Relaxed structures: C10H6Cl2N2O4

Biaxial strain was applied to C10H6Cl2N2O4 in the (001) plane. Positive strain is tensile. The atoms and the rest of the lattice relaxed, so that the only stress is the imposed one.

C10H6Cl2N2O4 (P-1), relaxed in r2SCAN+D3(BJ):
{"group": "P-1", "cell": {"a": 4.725, "b": 5.849, "c": 10.449, "alpha": 82.05, "beta": 81.26, "gamma": 76.47}, "sites": [["C", "2i", 0.0665, 0.7801, 0.0587], ["C", "2i", 0.1613, 0.8327, 0.9279], ["C", "2i", 0.3419, 0.3219, 0.5572], ["C", "2i", 0.3635, 0.3763, 0.4256], ["C", "2i", 0.4852, 0.4453, 0.6391], ["Cl", "2i", 0.2026, 0.2353, 0.3317], ["H", "2i", 0.1214, 0.6027, 0.1074], ["H", "2i", 0.1923, 0.1391, 0.7166], ["H", "2i", 0.2925, 0.697, 0.8695], ["N", "2i", 0.0938, 0.0527, 0.8696], ["O", "2i", 0.1968, 0.1668, 0.617], ["O", "2i", 0.4639, 0.3867, 0.7568]]}

C10H6Cl2N2O4 (P-1), relaxed in rVV10:
{"group": "P-1", "cell": {"a": 4.727, "b": 5.838, "c": 10.466, "alpha": 82.54, "beta": 82.07, "gamma": 76.45}, "sites": [["C", "2i", 0.0693, 0.779, 0.0593], ["C", "2i", 0.1643, 0.8305, 0.9286], ["C", "2i", 0.3422, 0.321, 0.5564], ["C", "2i", 0.3634, 0.3746, 0.4245], ["C", "2i", 0.4851, 0.4466, 0.6395], ["Cl", "2i", 0.2018, 0.2303, 0.329], ["H", "2i", 0.1267, 0.6009, 0.1084], ["H", "2i", 0.1927, 0.1369, 0.7155], ["H", "2i", 0.2979, 0.6931, 0.8708], ["N", "2i", 0.0942, 0.0517, 0.8694], ["O", "2i", 0.1968, 0.1635, 0.6151], ["O", "2i", 0.4636, 0.3895, 0.7582]]}

C10H6Cl2N2O4 (P-1), relaxed in HSE06+D3(BJ):
{"group": "P-1", "cell": {"a": 4.827, "b": 5.874, "c": 10.494, "alpha": 82.02, "beta": 82.0, "gamma": 77.59}, "sites": [["C", "2i", 0.0713, 0.7834, 0.0585], ["C", "2i", 0.1667, 0.8402, 0.9297], ["C", "2i", 0.3407, 0.325, 0.5581], ["C", "2i", 0.3633, 0.3739, 0.4274], ["C", "2i", 0.4812, 0.4522, 0.6382], ["Cl", "2i", 0.205, 0.2312, 0.3353], ["H", "2i", 0.1308, 0.6079, 0.1068], ["H", "2i", 0.1947, 0.1481, 0.7165], ["H", "2i", 0.3019, 0.7098, 0.8726], ["N", "2i", 0.0945, 0.0569, 0.8718], ["O", "2i", 0.1976, 0.1719, 0.6188], ["O", "2i", 0.4546, 0.4016, 0.7551]]}

C10H6Cl2N2O4 (P-1), -2% biaxial strain in the (001) plane, relaxed in r2SCAN+D3(BJ):
{"group": "P-1", "cell": {"a": 4.629, "b": 5.73, "c": 10.591, "alpha": 81.85, "beta": 80.73, "gamma": 76.39}, "sites": [["C", "2i", 0.0736, 0.7775, 0.0597], ["C", "2i", 0.1608, 0.8272, 0.9289], ["C", "2i", 0.3378, 0.3189, 0.5576], ["C", "2i", 0.3621, 0.3728, 0.4275], ["C", "2i", 0.4842, 0.4448, 0.6373], ["Cl", "2i", 0.2, 0.2285, 0.3353], ["H", "2i", 0.1341, 0.5979, 0.1093], ["H", "2i", 0.1834, 0.1358, 0.7161], ["H", "2i", 0.2918, 0.6872, 0.8712], ["N", "2i", 0.0862, 0.05, 0.8695], ["O", "2i", 0.1872, 0.1625, 0.618], ["O", "2i", 0.4638, 0.3843, 0.7535]]}

C10H6Cl2N2O4 (P-1), -2% biaxial strain in the (001) plane, relaxed in rVV10:
{"group": "P-1", "cell": {"a": 4.634, "b": 5.722, "c": 10.6, "alpha": 82.42, "beta": 81.71, "gamma": 76.48}, "sites": [["C", "2i", 0.0745, 0.7761, 0.0599], ["C", "2i", 0.1636, 0.8255, 0.9294], ["C", "2i", 0.3384, 0.3182, 0.5568], ["C", "2i", 0.3613, 0.3709, 0.4263], ["C", "2i", 0.4848, 0.4465, 0.6377], ["Cl", "2i", 0.1981, 0.2234, 0.3325], ["H", "2i", 0.1358, 0.5955, 0.1094], ["H", "2i", 0.1853, 0.1344, 0.7153], ["H", "2i", 0.2966, 0.6842, 0.8721], ["N", "2i", 0.0881, 0.0497, 0.8696], ["O", "2i", 0.1877, 0.1596, 0.6164], ["O", "2i", 0.4648, 0.3878, 0.755]]}

C10H6Cl2N2O4 (P-1), -1% biaxial strain in the (001) plane, relaxed in r2SCAN+D3(BJ):
{"group": "P-1", "cell": {"a": 4.676, "b": 5.789, "c": 10.523, "alpha": 81.95, "beta": 80.93, "gamma": 76.4}, "sites": [["C", "2i", 0.07, 0.7789, 0.0594], ["C", "2i", 0.1614, 0.8297, 0.9286], ["C", "2i", 0.34, 0.3202, 0.5574], ["C", "2i", 0.3628, 0.3747, 0.4266], ["C", "2i", 0.4848, 0.4448, 0.6381], ["Cl", "2i", 0.2013, 0.2321, 0.3335], ["H", "2i", 0.1279, 0.6005, 0.1087], ["H", "2i", 0.1882, 0.137, 0.7162], ["H", "2i", 0.2928, 0.6916, 0.8706], ["N", "2i", 0.0903, 0.0509, 0.8695], ["O", "2i", 0.1922, 0.1644, 0.6174], ["O", "2i", 0.4639, 0.3851, 0.755]]}

C10H6Cl2N2O4 (P-1), -1% biaxial strain in the (001) plane, relaxed in rVV10:
{"group": "P-1", "cell": {"a": 4.681, "b": 5.781, "c": 10.532, "alpha": 82.46, "beta": 81.85, "gamma": 76.48}, "sites": [["C", "2i", 0.0717, 0.7777, 0.0597], ["C", "2i", 0.1638, 0.828, 0.929], ["C", "2i", 0.3404, 0.3194, 0.5566], ["C", "2i", 0.3623, 0.3729, 0.4254], ["C", "2i", 0.4851, 0.4463, 0.6387], ["Cl", "2i", 0.1998, 0.227, 0.3309], ["H", "2i", 0.1308, 0.5984, 0.109], ["H", "2i", 0.1891, 0.1351, 0.7154], ["H", "2i", 0.297, 0.6886, 0.8715], ["N", "2i", 0.0912, 0.0506, 0.8695], ["O", "2i", 0.1924, 0.1612, 0.6157], ["O", "2i", 0.4643, 0.3883, 0.7567]]}

C10H6Cl2N2O4 (P-1), -1% biaxial strain in the (001) plane, relaxed in HSE06+D3(BJ):
{"group": "P-1", "cell": {"a": 4.776, "b": 5.821, "c": 10.573, "alpha": 81.76, "beta": 81.28, "gamma": 77.22}, "sites": [["C", "2i", 0.0709, 0.7819, 0.0593], ["C", "2i", 0.1609, 0.8349, 0.9296], ["C", "2i", 0.3395, 0.3227, 0.5578], ["C", "2i", 0.3631, 0.3739, 0.428], ["C", "2i", 0.4816, 0.4487, 0.6373], ["Cl", "2i", 0.2049, 0.2316, 0.3365], ["H", "2i", 0.1298, 0.605, 0.1083], ["H", "2i", 0.1907, 0.143, 0.7153], ["H", "2i", 0.2915, 0.7001, 0.8726], ["N", "2i", 0.0892, 0.0531, 0.871], ["O", "2i", 0.1948, 0.1679, 0.6183], ["O", "2i", 0.4564, 0.3948, 0.7532]]}

C10H6Cl2N2O4 (P-1), +1% biaxial strain in the (001) plane, relaxed in r2SCAN+D3(BJ):
{"group": "P-1", "cell": {"a": 4.77, "b": 5.905, "c": 10.381, "alpha": 82.11, "beta": 81.37, "gamma": 76.4}, "sites": [["C", "2i", 0.0637, 0.7818, 0.059], ["C", "2i", 0.1622, 0.8342, 0.9279], ["C", "2i", 0.3441, 0.3229, 0.5567], ["C", "2i", 0.3646, 0.3785, 0.4244], ["C", "2i", 0.4854, 0.4447, 0.64], ["Cl", "2i", 0.2048, 0.2397, 0.3293], ["H", "2i", 0.1168, 0.6058, 0.1078], ["H", "2i", 0.1971, 0.1391, 0.7162], ["H", "2i", 0.2942, 0.6998, 0.8696], ["N", "2i", 0.0976, 0.0525, 0.8694], ["O", "2i", 0.2019, 0.1681, 0.6159], ["O", "2i", 0.4633, 0.3863, 0.7583]]}

C10H6Cl2N2O4 (P-1), +1% biaxial strain in the (001) plane, relaxed in rVV10:
{"group": "P-1", "cell": {"a": 4.776, "b": 5.897, "c": 10.384, "alpha": 82.62, "beta": 82.25, "gamma": 76.48}, "sites": [["C", "2i", 0.0664, 0.7808, 0.0593], ["C", "2i", 0.1643, 0.8326, 0.9283], ["C", "2i", 0.3443, 0.3221, 0.556], ["C", "2i", 0.3645, 0.3768, 0.4231], ["C", "2i", 0.4852, 0.4461, 0.6406], ["Cl", "2i", 0.2041, 0.2347, 0.3263], ["H", "2i", 0.1215, 0.6041, 0.1084], ["H", "2i", 0.1966, 0.1372, 0.7153], ["H", "2i", 0.2979, 0.6968, 0.8705], ["N", "2i", 0.0972, 0.0521, 0.8692], ["O", "2i", 0.2016, 0.1649, 0.6141], ["O", "2i", 0.4628, 0.3895, 0.7601]]}

C10H6Cl2N2O4 (P-1), +2% biaxial strain in the (001) plane, relaxed in r2SCAN+D3(BJ):
{"group": "P-1", "cell": {"a": 4.817, "b": 5.964, "c": 10.307, "alpha": 82.16, "beta": 81.62, "gamma": 76.4}, "sites": [["C", "2i", 0.061, 0.7833, 0.0586], ["C", "2i", 0.1626, 0.8368, 0.9276], ["C", "2i", 0.3458, 0.3244, 0.5565], ["C", "2i", 0.3655, 0.3804, 0.4233], ["C", "2i", 0.4855, 0.4447, 0.641], ["Cl", "2i", 0.2069, 0.2436, 0.3269], ["H", "2i", 0.1121, 0.6084, 0.1071], ["H", "2i", 0.201, 0.1405, 0.7163], ["H", "2i", 0.295, 0.7044, 0.8691], ["N", "2i", 0.1006, 0.0536, 0.8695], ["O", "2i", 0.2062, 0.1701, 0.6153], ["O", "2i", 0.4626, 0.3871, 0.7601]]}

C10H6Cl2N2O4 (P-1), +2% biaxial strain in the (001) plane, relaxed in rVV10:
{"group": "P-1", "cell": {"a": 4.823, "b": 5.956, "c": 10.309, "alpha": 82.7, "beta": 82.5, "gamma": 76.48}, "sites": [["C", "2i", 0.0644, 0.7824, 0.059], ["C", "2i", 0.1643, 0.835, 0.9279], ["C", "2i", 0.3461, 0.3235, 0.5556], ["C", "2i", 0.3657, 0.3786, 0.4219], ["C", "2i", 0.4851, 0.4462, 0.6416], ["Cl", "2i", 0.2065, 0.2386, 0.3236], ["H", "2i", 0.1177, 0.6069, 0.1078], ["H", "2i", 0.1998, 0.1387, 0.7153], ["H", "2i", 0.2981, 0.7011, 0.8698], ["N", "2i", 0.0998, 0.0531, 0.8691], ["O", "2i", 0.2058, 0.1671, 0.6132], ["O", "2i", 0.4618, 0.3902, 0.7618]]}

C10H6Cl2N2O4 (P-1), +2% biaxial strain in the (001) plane, other dimensions held, relaxed in r2SCAN+D3(BJ):
{"group": "P-1", "cell": {"a": 4.818, "b": 5.964, "c": 10.475, "alpha": 81.82, "beta": 80.86, "gamma": 76.4}, "sites": [["C", "2i", 0.0685, 0.7835, 0.0575], ["C", "2i", 0.1631, 0.8388, 0.9271], ["C", "2i", 0.3431, 0.3258, 0.5576], ["C", "2i", 0.366, 0.379, 0.426], ["C", "2i", 0.4825, 0.4473, 0.6392], ["Cl", "2i", 0.2081, 0.2409, 0.3328], ["H", "2i", 0.1252, 0.6087, 0.1052], ["H", "2i", 0.1947, 0.1455, 0.7167], ["H", "2i", 0.2955, 0.708, 0.8681], ["N", "2i", 0.0939, 0.0556, 0.87], ["O", "2i", 0.2002, 0.1734, 0.6175], ["O", "2i", 0.4576, 0.3914, 0.757]]}

C10H6Cl2N2O4 (P-1), +2% biaxial strain in the (001) plane, other dimensions held, relaxed in rVV10:
{"group": "P-1", "cell": {"a": 4.823, "b": 5.956, "c": 10.474, "alpha": 82.36, "beta": 81.9, "gamma": 76.48}, "sites": [["C", "2i", 0.0713, 0.7824, 0.0579], ["C", "2i", 0.1656, 0.8374, 0.9276], ["C", "2i", 0.3437, 0.325, 0.5568], ["C", "2i", 0.3661, 0.377, 0.4247], ["C", "2i", 0.4825, 0.4491, 0.6399], ["Cl", "2i", 0.2073, 0.2351, 0.3298], ["H", "2i", 0.1305, 0.6069, 0.1058], ["H", "2i", 0.1948, 0.1439, 0.7158], ["H", "2i", 0.2999, 0.7054, 0.8692], ["N", "2i", 0.0937, 0.0554, 0.8699], ["O", "2i", 0.2006, 0.1704, 0.6156], ["O", "2i", 0.4577, 0.3953, 0.7587]]}

C10H6Cl2N2O4 (P-1), +2% biaxial strain in the (001) plane, other dimensions held, relaxed in HSE06+D3(BJ):
{"group": "P-1", "cell": {"a": 4.921, "b": 5.997, "c": 10.498, "alpha": 81.56, "beta": 81.55, "gamma": 77.23}, "sites": [["C", "2i", 0.0745, 0.7866, 0.0576], ["C", "2i", 0.1706, 0.8472, 0.9291], ["C", "2i", 0.3425, 0.329, 0.5586], ["C", "2i", 0.3669, 0.3771, 0.4277], ["C", "2i", 0.4784, 0.4536, 0.6387], ["Cl", "2i", 0.2122, 0.2378, 0.3361], ["H", "2i", 0.1366, 0.6137, 0.1052], ["H", "2i", 0.1965, 0.1542, 0.7173], ["H", "2i", 0.3088, 0.7223, 0.8716], ["N", "2i", 0.0954, 0.0606, 0.8722], ["O", "2i", 0.2016, 0.1788, 0.6195], ["O", "2i", 0.4487, 0.4052, 0.7559]]}
